Computed properties of P4Se5S (Cm)

P4Se5S was built from P2Se3 (C2/m; itself made from As2Se3 by substitution) by replacing 16.7% of the Se by S in an ordered pattern.

How was it computed?
Structure relaxed by PBE+D3(BJ) in a DFT program. Relaxed separately: r2SCAN+D4.

Computing times, on virtual CPUs of a shared Intel Xeon (Granite Rapids) server
Method | k-points | One run
PBE+D3(BJ) | 8×8×3 | 3 min on 1 CPU
r2SCAN+D4 | 8×8×3 | 3.6 min on 1 CPU
One run is the wall time to compute the 10-atom cell from scratch, at fixed geometry with those k-points, plus any analysis of its bands, orbitals and charges, which differs between methods.

The formation energy's elemental references include orthorhombic P and the S8 molecule.

Where are the atoms?
The crystal is monoclinic (Cm). Its primitive cell in JSON:
{"lattice_angstrom": [[0.0, -3.5396, 0.0], [-6.4568, 1.7698, -0.0093], [0.535, 0.0, -9.018]], "species": ["P", "P", "P", "P", "S", "Se", "Se", "Se", "Se", "Se"], "fractional": [[0.6104, 0.2208, 0.4257], [0.3886, 0.7772, 0.5688], [0.2038, 0.4077, 0.1423], [0.7919, 0.5838, 0.8598], [0.0417, 0.0834, 0.2954], [0.9687, 0.9374, 0.715], [0.7742, 0.5484, 0.3301], [0.2253, 0.4507, 0.6623], [0.3685, 0.737, 0.0297], [0.6268, 0.2537, 0.9708]]}

What does the calculation predict?
Method | Formation energy (eV/atom) | Volume per atom (Å³) | Bulk modulus (GPa) | Shear modulus (GPa)
PBE+D3(BJ) | −0.024 | 20.61 | 30 | 26
r2SCAN+D4 | 0.010 | 22.37 | n/a | n/a

It has no band gap in PBE+D3(BJ).

What is known of its stability?
At 0 K, PBE+D3(BJ) finds no imaginary vibration at the zone centre.